Relaxed structures: LuScSi2O7

In LuScSi2O7, one O atom in 21 (site 3 of 4) was replaced by N, P or Cl. All runs used one cell of 33 atoms, in which the atoms and the lattice relaxed.

N substituting for O (site 3 of 4) in LuScSi2O7 (C2), 1 in 21, spin-polarized, relaxed in PBEsol:
{"group": "C2", "cell": {"a": 12.666, "b": 8.648, "c": 7.244, "beta": 94.04}, "sites": [["Lu", "2a", 0, 0.3029, 0], ["Lu", "4c", 0.1639, 0.7997, 0.6638], ["N", "2b", 0, 0.5434, 0.5], ["O", "4c", 0.0001, 0.8426, 0.219], ["O", "4c", 0.0115, 0.1517, 0.7651], ["O", "4c", 0.056, 0.4993, 0.1701], ["O", "4c", 0.1081, 0.9974, 0.5007], ["O", "4c", 0.1529, 0.6505, 0.9048], ["O", "4c", 0.1645, 0.3411, 0.8903], ["O", "4c", 0.169, 0.0253, 0.1703], ["O", "4c", 0.1698, 0.3412, 0.4451], ["O", "4c", 0.1863, 0.6506, 0.4282], ["O", "4c", 0.2224, 0.9954, 0.8337], ["Sc", "2a", 0, 0.6883, 0], ["Sc", "4c", 0.1643, 0.1858, 0.6669], ["Si", "4c", 0.0634, 0.0007, 0.2841], ["Si", "4c", 0.1085, 0.5017, 0.3832], ["Si", "4c", 0.229, 0.4997, 0.9518]]}

P substituting for O (site 3 of 4) in LuScSi2O7 (C2), 1 in 21, spin-polarized, relaxed in PBEsol:
{"group": "C2", "cell": {"a": 12.914, "b": 8.701, "c": 7.263, "beta": 95.03}, "sites": [["Lu", "2a", 0, 0.3019, 0], ["Lu", "4c", 0.1604, 0.7956, 0.6575], ["O", "4c", 0.0006, 0.8467, 0.2077], ["O", "4c", 0.0086, 0.1506, 0.7666], ["O", "4c", 0.0639, 0.4967, 0.1567], ["O", "4c", 0.1074, 0.9958, 0.497], ["O", "4c", 0.1532, 0.6489, 0.8999], ["O", "4c", 0.1625, 0.3413, 0.8843], ["O", "4c", 0.1705, 0.0218, 0.168], ["O", "4c", 0.1752, 0.3353, 0.4358], ["O", "4c", 0.1972, 0.6522, 0.4152], ["O", "4c", 0.224, 0.9913, 0.833], ["P", "2b", 0, 0.5947, 0.5], ["Sc", "2a", 0, 0.6876, 0], ["Sc", "4c", 0.1581, 0.1854, 0.6655], ["Si", "4c", 0.066, 0.9997, 0.2779], ["Si", "4c", 0.1276, 0.4985, 0.3617], ["Si", "4c", 0.2277, 0.498, 0.9495]]}

Cl substituting for O (site 3 of 4) in LuScSi2O7 (C2), 1 in 21, spin-polarized, relaxed in PBEsol:
{"group": "C2", "cell": {"a": 12.786, "b": 8.803, "c": 7.321, "beta": 94.86}, "sites": [["Cl", "2b", 0, 0.5869, 0.5], ["Lu", "2a", 0, 0.3044, 0], ["Lu", "4c", 0.1512, 0.7844, 0.6415], ["O", "4c", 0.0018, 0.8419, 0.7858], ["O", "4c", 0.0057, 0.1445, 0.7772], ["O", "4c", 0.0625, 0.5039, 0.1527], ["O", "4c", 0.1077, 0.9945, 0.4928], ["O", "4c", 0.1539, 0.3451, 0.8682], ["O", "4c", 0.156, 0.6501, 0.8932], ["O", "4c", 0.1681, 0.0055, 0.1585], ["O", "4c", 0.1805, 0.3491, 0.4208], ["O", "4c", 0.2025, 0.6604, 0.4048], ["O", "4c", 0.2375, 0.9794, 0.8387], ["Sc", "2a", 0, 0.6878, 0], ["Sc", "4c", 0.1353, 0.2094, 0.6299], ["Si", "4c", 0.0653, 0.9943, 0.2751], ["Si", "4c", 0.163, 0.5043, 0.3041], ["Si", "4c", 0.2228, 0.4936, 0.9367]]}
